Sn5S6Se4 (C2/m)

The starting structure is that of SnS2 (P-3m1), with 2/5 of the S replaced by Se in one ordered arrangement.

We optimised the atoms and lattice with plane-wave HSE06+D3 in VASP, keeping the symmetry. For comparison we relaxed it with r2SCAN+D3(BJ) (our DFT code) and the machine-learned potential PET-OMat-S+D3(BJ).

Computing times, on virtual CPUs of a shared Intel Xeon server
Method | k-points | One run
HSE06+D3 (VASP) | 3×3×1 | not given
r2SCAN+D3(BJ) (our DFT code) | 7×7×2 | 2.5 min on 4 CPUs
r2SCAN+D3(BJ)-ATM (our DFT code) | 7×7×2 | 3.7 min on 2 CPUs
HISS (our DFT code) | 4×4×1 | 3.7 min on 2 CPUs
PET-OMat-S+D3(BJ) | n/a | under 1 s on 1 CPU
One run is the wall time to compute the 15-atom cell from scratch, at fixed geometry with those k-points, plus any analysis of its bands, orbitals and charges, which differs between methods. Semilocal runs correct the energies, forces and stresses of HSE06+D3 (VASP) for a coarse k-mesh, and a single run's time leaves them out.

The formation energy's elemental references include the S8 molecule. HSE06+D3 (VASP): In tests on layered crystals, this functional mostly had a layer's own lattice within 1%, but put the layers 2 to 3% too far apart. The HSE06+D3 k-mesh is coarse, which can put its gap about 0.1 eV off. A review of the runs doubts the band gap from r2SCAN+D3(BJ) (our DFT code), r2SCAN+D3(BJ)-ATM (our DFT code), HSE06+D3 (VASP) and HISS (our DFT code), as the k-points may have missed a band edge, or a crossing of bands.

The crystal is monoclinic (C2/m). Its primitive cell in POSCAR format:
Sn5S6Se4
1.0
0 -3.7165 0
-7.0215 1.8583 0.0458
0.34 0 -14.2309
S Se Sn
6 4 5
Direct
0.4403 0.8807 0.3882
0.1575 0.315 0.4157
0.8425 0.685 0.5843
0.5597 0.1193 0.6118
0.6418 0.2836 0.987
0.3582 0.7164 0.013
0.7679 0.5357 0.2201
0.2321 0.4643 0.7799
0.9685 0.9369 0.8177
0.0315 0.0631 0.1823
0.2008 0.4016 0.0994
0.5985 0.1971 0.303
0 0 0.5
0.4015 0.8029 0.697
0.7992 0.5984 0.9006

At 0 K, rVV10 in our DFT code finds no imaginary vibration at the zone centre.

Property | HSE06+D3 | r2SCAN+D3(BJ) | PET-OMat-S+D3(BJ)
Band gap (eV) | 1.82 | 1.27 | n/a
Formation energy (eV/atom) | n/a | −0.532 | −0.475
Volume per atom (Å³) | 24.75 | 24.38 | 23.96
Bulk modulus (GPa) | n/a | n/a | 31

In HSE06+D3 the gap is nearly direct; the valence edge is mainly Se p. rVV10 in our DFT code disagrees on the band gap, giving 0.54 eV.

The measured band gap is 1.81 eV (Yu et al., 2015; the middle of 4 reports; on samples of about this composition whose sites are disordered), while HSE06+D3 gives 1.82 eV.